Crystal record: ScAgO3 (P63cm)

ScAgO3 was derived from YAgO3 (P63cm) by replacing Y by Sc.

VASP relaxed the cell in PBE, with PBE PAW potentials (O, Sc_sv, Ag), a 520 eV cutoff, Gaussian smearing of 0.02 eV, at least 30 steps in each loop of a response to a field. That geometry also served for the hybrid HSE06 (VASP). A copy was also relaxed with the machine-learned potential MACE-MPA-0.

Computing times, on virtual CPUs of a shared server
Method | k-points | One run
PBE (VASP) | 4×4×2 | 3 min on 6 CPUs
HSE06 (VASP) | 2×2×1 | 15 min on 4 CPUs
MACE-MPA-0 | n/a | 1.1 s on 1 CPU
One run is the wall time to compute the 30-atom cell from scratch, at fixed geometry with those k-points, plus any analysis of its bands, orbitals and charges, which differs between methods.

A machine-learned potential finds that this structure, once disturbed, distorts and gains at least 42 meV per atom.

data_ScAgO3
_symmetry_space_group_name_H-M 'P63cm'
_symmetry_Int_Tables_number 185
_cell_length_a 6.204
_cell_length_b 6.204
_cell_length_c 11.39
_cell_angle_alpha 90
_cell_angle_beta 90
_cell_angle_gamma 120
loop_
_atom_site_label
_atom_site_fract_x
_atom_site_fract_y
_atom_site_fract_z
O1 0.3333 0.6667 0.0426
O2 0 0 0.4514
O3 0 0.6289 0.3244
O4 0 0.3011 0.1768
Sc1 0.3333 0.6667 0.2331
Sc2 0 0 0.2671
Ag1 0 0.3302 0.0005

Sc has 7 O at 2.10 to 2.39 Å; Ag has 5 O at 2.02 to 2.13 Å.

Property | PBE | HSE06 | MACE-MPA-0
Band gap (eV) | 0.00 | 0.42 | n/a
Formation energy (eV/atom) | −1.673 | n/a | −1.778
Volume per atom (Å³) | 12.65 | n/a | 12.67

It has no band gap in PBE.

At 0 K, MACE-MPA-0 finds a vibration that is very soft or unstable.